Relaxed structures: TeO2

Films of TeO2 with (100) faces were cut to different thicknesses. Each has the bulk's composition, and bare surfaces. The in-plane lattice was held at the bulk's, and all atoms relaxed.

TeO2 (P212121), relaxed in r2SCAN+D4:
{"group": "P2_12_12_1", "cell": {"a": 4.378, "b": 4.839, "c": 8.699}, "sites": [["O", "4a", 0.1765, 0.2399, 0.2223], ["O", "4a", 0.2256, 0.3582, 0.5394], ["Te", "4a", 0.1243, 0.0271, 0.3983]]}

The (100) surface of TeO2 (P212121), 4.3 Å film, relaxed in HSE06:
12
Lattice="4.9378 0 0 0 8.9028 0 0 0 17.05" pbc="T T F"
O 2.278 6.099 7.184
O 4.746 7.255 7.184
Te 3.994 5.333 7.29
Te 1.525 8.021 7.29
O 0.589 0.884 7.921
O 3.058 3.567 7.921
O 4.348 5.336 9.129
O 1.879 8.018 9.129
Te 0.944 0.881 9.76
Te 3.413 3.57 9.76
O 2.66 1.647 9.866
O 0.191 2.804 9.866

The (100) surface of TeO2 (P212121), 4.3 Å film, relaxed in PBEsol:
12
Lattice="4.9406 0 0 0 8.5657 0 0 0 17.05" pbc="T T F"
O 2.245 5.81 7.035
O 4.715 7.038 7.035
Te 4.002 5.089 7.234
Te 1.531 7.76 7.234
O 0.603 0.949 7.957
O 3.073 3.334 7.957
O 4.338 5.232 9.093
O 1.867 7.616 9.093
Te 0.939 0.806 9.816
Te 3.409 3.477 9.816
O 2.696 1.528 10.015
O 0.226 2.755 10.014

The (100) surface of TeO2 (P212121), 4.3 Å film, relaxed in r2SCAN:
12
Lattice="4.8826 0 0 0 8.784 0 0 0 17.05" pbc="T T F"
O 2.221 5.988 7.14
O 4.663 7.188 7.14
Te 3.963 5.242 7.264
Te 1.522 7.934 7.264
O 0.567 0.906 7.937
O 3.008 3.486 7.937
O 4.316 5.298 9.113
O 1.875 7.878 9.113
Te 0.919 0.85 9.786
Te 3.361 3.542 9.786
O 2.661 1.596 9.91
O 0.22 2.796 9.91

The (100) surface of TeO2 (P212121), 4.3 Å film, relaxed in r2SCAN+D4:
12
Lattice="4.8373 0 0 0 8.6996 0 0 0 17.05" pbc="T T F"
O 2.189 5.918 7.112
O 4.608 7.131 7.112
Te 3.933 5.179 7.253
Te 1.515 7.871 7.253
O 0.556 0.912 7.948
O 2.975 3.437 7.948
O 4.281 5.262 9.102
O 1.863 7.787 9.102
Te 0.904 0.829 9.797
Te 3.323 3.521 9.797
O 2.648 1.569 9.938
O 0.23 2.781 9.938

The (100) surface of TeO2 (P212121), 6.4 Å film, relaxed in HSE06:
18
Lattice="4.9378 0 0 0 8.9028 0 0 0 19.197" pbc="T T F"
O 4.909 8.535 6.05
Te 1.485 7.675 6.44
O 0.834 6.003 7.163
O 1.833 8.509 8.135
O 3.461 4.305 8.629
O 1.769 2.289 8.866
Te 0.408 1.016 9.021
Te 0.299 5.443 8.962
O 4.174 6.963 9.069
O 1.705 6.391 10.128
Te 2.877 3.436 10.176
Te 2.768 7.911 10.235
O 4.238 2.162 10.331
O 0.992 0.147 10.568
O 4.302 4.845 11.062
O 3.303 7.351 12.034
Te 3.953 5.679 12.757
O 2.44 4.819 13.147

The (100) surface of TeO2 (P212121), 6.4 Å film, relaxed in PBEsol:
18
Lattice="4.9406 0 0 0 8.5657 0 0 0 19.197" pbc="T T F"
O 0.169 8.557 6.175
Te 1.631 7.534 6.473
O 0.866 5.849 7.013
O 1.959 8.257 8.265
O 3.437 4.106 8.564
O 1.436 2.413 8.85
Te 0.26 5.224 8.859
Te 0.29 0.921 9.007
O 4.196 6.807 8.99
Te 2.761 3.362 10.19
O 1.726 6.041 10.207
O 3.907 1.87 10.347
Te 2.73 7.624 10.338
O 0.967 0.176 10.633
O 4.43 4.592 10.932
O 3.336 7 12.184
Te 4.101 5.315 12.724
O 2.639 4.292 13.022

The (100) surface of TeO2 (P212121), 6.4 Å film, relaxed in r2SCAN:
18
Lattice="4.8826 0 0 0 8.784 0 0 0 19.197" pbc="T T F"
O 0.011 8.479 6.055
Te 1.524 7.59 6.43
O 0.843 5.906 7.11
O 1.838 8.395 8.162
O 3.391 4.248 8.618
O 1.698 2.281 8.836
Te 0.295 5.357 8.931
Te 0.346 0.986 9.004
O 4.132 6.901 9.015
Te 2.788 3.406 10.193
O 1.691 6.275 10.182
Te 2.736 7.819 10.266
O 4.139 2.111 10.361
O 0.95 0.143 10.579
O 4.279 4.781 11.035
O 3.284 7.269 12.087
Te 3.965 5.586 12.767
O 2.452 4.697 13.142

The (100) surface of TeO2 (P212121), 6.4 Å film, relaxed in r2SCAN+D4:
18
Lattice="4.8373 0 0 0 8.6996 0 0 0 19.197" pbc="T T F"
O 0.028 8.445 6.08
Te 1.537 7.54 6.439
O 0.846 5.853 7.085
O 1.835 8.319 8.187
O 3.353 4.205 8.609
O 1.643 2.278 8.825
Te 0.294 5.297 8.911
Te 0.314 0.964 9.002
O 4.098 6.847 8.997
Te 2.732 3.386 10.195
O 1.679 6.202 10.2
Te 2.713 7.752 10.287
O 4.062 2.072 10.372
O 0.935 0.145 10.588
O 4.253 4.731 11.01
O 3.264 7.196 12.112
Te 3.956 5.51 12.758
O 2.446 4.604 13.117

The (100) surface of TeO2 (P212121), 8.6 Å film, relaxed in HSE06:
24
Lattice="4.9378 0 0 0 8.9028 0 0 0 21.344" pbc="T T F"
O 4.235 8.804 5.757
Te 0.678 7.769 6.195
O 4.668 6.308 7.028
O 1.244 8.654 7.818
O 3.36 4.316 8.532
O 1.301 2.49 8.744
Te 0.058 1.046 8.764
Te 4.661 5.658 8.898
O 3.561 7.027 9.451
Te 2.411 3.426 10.109
O 3.644 2.074 10.242
O 0.66 0.296 10.351
O 4.278 4.748 10.993
O 1.294 6.526 11.102
Te 2.527 7.877 11.235
O 1.377 2.576 11.893
Te 0.276 1.206 12.446
Te 4.88 5.497 12.58
O 3.637 6.941 12.6
O 1.578 8.768 12.812
O 3.694 4.203 13.526
O 0.27 1.856 14.316
Te 4.26 3.318 15.149
O 0.703 4.353 15.587

The (100) surface of TeO2 (P212121), 8.6 Å film, relaxed in PBEsol:
24
Lattice="4.9406 0 0 0 8.5657 0 0 0 21.344" pbc="T T F"
O 4.444 0.082 5.957
Te 0.867 7.497 6.24
O 4.831 5.952 6.888
O 1.407 8.185 7.989
O 3.297 4.201 8.471
O 1.186 2.416 8.704
Te 0.031 0.859 8.804
Te 4.751 5.443 8.846
O 3.789 6.975 9.296
Te 2.384 3.327 10.069
O 3.528 1.87 10.278
O 0.741 0.304 10.477
O 4.2 4.587 10.867
O 1.413 6.153 11.066
Te 2.557 7.61 11.275
O 1.151 2.692 12.048
Te 0.189 1.16 12.498
Te 4.909 5.142 12.54
O 3.755 6.699 12.64
O 1.643 8.484 12.873
O 3.533 3.902 13.355
O 0.11 1.669 14.456
Te 4.074 3.215 15.104
O 0.496 4.365 15.387

The (100) surface of TeO2 (P212121), 8.6 Å film, relaxed in r2SCAN:
24
Lattice="4.8826 0 0 0 8.784 0 0 0 21.344" pbc="T T F"
O 4.279 8.741 5.758
Te 0.767 7.671 6.187
O 4.638 6.194 6.949
O 1.289 8.488 7.873
O 3.307 4.26 8.499
O 1.242 2.461 8.724
Te 0.025 0.983 8.778
Te 4.649 5.592 8.844
O 3.57 6.999 9.371
Te 2.365 3.407 10.1
O 3.563 2.012 10.262
O 0.664 0.288 10.394
O 4.218 4.68 10.95
O 1.319 6.404 11.082
Te 2.518 7.799 11.244
O 1.313 2.607 11.973
Te 0.234 1.2 12.5
Te 4.857 5.375 12.566
O 3.64 6.853 12.62
O 1.576 8.652 12.845
O 3.594 4.096 13.471
O 0.244 1.802 14.395
Te 4.116 3.279 15.157
O 0.604 4.349 15.586

The (100) surface of TeO2 (P212121), 8.6 Å film, relaxed in r2SCAN+D4:
24
Lattice="4.8373 0 0 0 8.6996 0 0 0 21.344" pbc="T T F"
O 4.278 8.688 5.81
Te 0.815 7.606 6.206
O 4.645 6.109 6.929
O 1.317 8.384 7.914
O 3.267 4.224 8.49
O 1.206 2.438 8.72
Te 0.012 0.943 8.791
Te 4.634 5.537 8.834
O 3.578 6.966 9.338
Te 2.335 3.388 10.092
O 3.513 1.977 10.271
O 0.672 0.289 10.42
O 4.165 4.638 10.924
O 1.325 6.327 11.073
Te 2.502 7.738 11.252
O 1.259 2.616 12.006
Te 0.203 1.187 12.51
Te 4.826 5.293 12.553
O 3.631 6.787 12.624
O 1.57 8.574 12.854
O 3.52 4.034 13.43
O 0.192 1.76 14.415
Te 4.023 3.256 15.138
O 0.559 4.338 15.534

The (100) surface of TeO2 (P212121), 10.7 Å film, relaxed in HSE06:
30
Lattice="4.9378 0 0 0 8.9028 0 0 0 23.491" pbc="T T F"
O 4.577 8.759 5.722
Te 1.038 7.709 6.058
O 0.159 6.141 6.769
O 1.599 8.454 7.755
O 3.607 4.262 8.377
Te 0.495 0.882 8.745
O 1.768 2.282 8.656
Te 0.054 5.64 8.689
O 3.945 7.051 9.116
Te 2.907 3.385 9.957
O 4.106 2.039 10.23
O 1.064 0.166 10.364
O 4.451 4.76 10.707
O 1.573 6.408 11.038
Te 2.647 7.927 11.105
Te 0.178 5.427 12.387
O 4.042 6.946 12.453
O 1.982 8.595 12.784
O 3.533 4.285 13.127
O 1.637 2.413 13.261
Te 0.438 1.066 13.534
O 1.476 6.303 14.375
Te 2.964 3.569 14.746
O 4.237 2.169 14.835
Te 2.523 7.714 14.802
O 1.138 0.189 15.114
O 4.068 4.9 15.736
O 2.628 7.213 16.722
Te 3.506 5.646 17.433
O 2.108 4.595 17.769

The (100) surface of TeO2 (P212121), 10.7 Å film, relaxed in PBEsol:
30
Lattice="4.9406 0 0 0 8.5657 0 0 0 23.491" pbc="T T F"
O 4.884 0.101 6.043
Te 1.272 7.455 6.263
O 0.268 5.883 6.774
O 1.762 8.05 8.066
O 3.504 4.148 8.393
O 1.49 2.326 8.67
Te 0.35 0.759 8.809
Te 0.111 5.366 8.753
O 4.134 6.918 9.145
Te 2.738 3.274 9.992
O 3.827 1.796 10.248
O 0.985 0.267 10.536
O 4.46 4.531 10.691
O 1.604 6.09 10.986
Te 2.619 7.679 11.058
Te 0.149 5.17 12.433
O 4.074 6.759 12.505
O 1.989 8.318 12.8
O 3.455 4.016 12.956
O 1.356 2.486 13.243
Te 0.267 1.009 13.499
O 1.664 5.931 14.346
Te 2.821 3.524 14.682
Te 2.581 7.483 14.738
O 3.96 1.957 14.821
O 1.034 0.135 15.098
O 4.232 4.799 15.425
O 2.738 6.965 16.717
Te 3.742 5.393 17.228
O 2.414 4.182 17.449

The (100) surface of TeO2 (P212121), 10.7 Å film, relaxed in r2SCAN:
30
Lattice="4.8826 0 0 0 8.784 0 0 0 23.491" pbc="T T F"
O 4.558 8.678 5.791
Te 1.08 7.608 6.098
O 0.167 6.022 6.752
O 1.615 8.312 7.837
O 3.546 4.178 8.397
O 1.667 2.274 8.684
Te 0.093 5.525 8.69
Te 0.417 0.838 8.781
O 3.95 6.975 9.106
Te 2.818 3.349 10.015
O 3.982 1.958 10.312
O 1.006 0.155 10.424
O 4.429 4.681 10.706
O 1.621 6.28 11.028
Te 2.658 7.839 11.085
Te 0.216 5.337 12.407
O 4.063 6.896 12.463
O 1.988 8.495 12.785
O 3.447 4.236 13.067
O 1.54 2.434 13.179
Te 0.377 1.043 13.476
O 1.509 6.201 14.386
Te 2.859 3.554 14.71
O 4.108 2.118 14.807
Te 2.534 7.651 14.801
O 1.104 0.214 15.094
O 4.057 4.864 15.654
O 2.609 7.154 16.739
Te 3.522 5.568 17.393
O 2.117 4.498 17.7

The (100) surface of TeO2 (P212121), 10.7 Å film, relaxed in r2SCAN+D4:
30
Lattice="4.8373 0 0 0 8.6996 0 0 0 23.491" pbc="T T F"
O 4.531 8.633 5.86
Te 1.099 7.554 6.142
O 0.18 5.96 6.765
O 1.621 8.232 7.892
O 3.501 4.132 8.417
O 1.604 2.276 8.713
Te 0.111 5.455 8.703
Te 0.376 0.82 8.811
O 3.938 6.918 9.119
Te 2.765 3.329 10.048
O 3.904 1.917 10.352
O 0.981 0.158 10.459
O 4.402 4.627 10.706
O 1.63 6.206 11.026
Te 2.653 7.775 11.079
Te 0.234 5.275 12.412
O 4.049 6.844 12.465
O 1.983 8.423 12.785
O 3.4 4.192 13.032
O 1.485 2.432 13.139
Te 0.346 1.021 13.443
O 1.519 6.132 14.372
Te 2.795 3.529 14.68
O 4.022 2.074 14.778
Te 2.53 7.595 14.788
O 1.083 0.218 15.075
O 4.039 4.818 15.599
O 2.599 7.09 16.726
Te 3.517 5.496 17.349
O 2.112 4.416 17.631
